Crystal record: Hg3SnSe2Te2 (Pmmm)

This crystal was derived from Pb3SnSe2Te2 (Pmmm; itself made from PbSe by substitution) by replacing Pb by Hg.

Method
We optimised the atoms and lattice with plane-wave r2SCAN in VASP, keeping the symmetry. For comparison we relaxed it with PBEsol (VASP) and the machine-learned potential PET-MAD-S 1.6.

Computing times, on virtual CPUs of a shared server
Method | k-points | One run
r2SCAN (VASP) | 9×6×4 | not given
r2SCAN (GPAW) | 9×6×4 | 5.6 min on 8 CPUs
PBEsol (VASP) | 9×6×4 | not given
rSCAN (VASP) | 9×6×4 | not given
PET-MAD-S 1.6 | n/a | under 1 s on 1 CPU
One run is the wall time to compute the 8-atom cell from scratch, at fixed geometry with those k-points, plus any analysis of its bands, orbitals and charges, which differs between methods.

A machine-learned potential finds that this structure, once disturbed, distorts and gains at least 34 meV per atom. The density of states is a broadened average over interpolated bands, and can be 20% or more from the value at the Fermi level itself.

Structure
Orthorhombic, Pmmm (No. 47), with a = 4.208 Å, b = 5.983 Å, c = 8.522 Å
Se 2s (1/2, 0, 0.235)
Sn 1a (0, 0, 0)
Te 1e (0, 1/2, 0), 1g (0, 1/2, 1/2)
Hg 2t (1/2, 1/2, 0.252), 1c (0, 0, 1/2)

Properties
Property | Method and value
Formation energy (eV/atom) | r2SCAN gives −0.160, PBEsol gives −0.165, PET-MAD-S 1.6 gives −0.161
Volume per atom (Å³) | r2SCAN gives 26.82, PBEsol gives 25.82, PET-MAD-S 1.6 gives 26.95
Bulk modulus (GPa) | PET-MAD-S 1.6 gives 53
Density of states at E_F (states/eV per atom) | r2SCAN gives 0.27, PBEsol gives 0.30

It has no band gap in r2SCAN.

Stability
At 0 K, PET-MAD-S 1.6 finds a vibration that is very soft or unstable.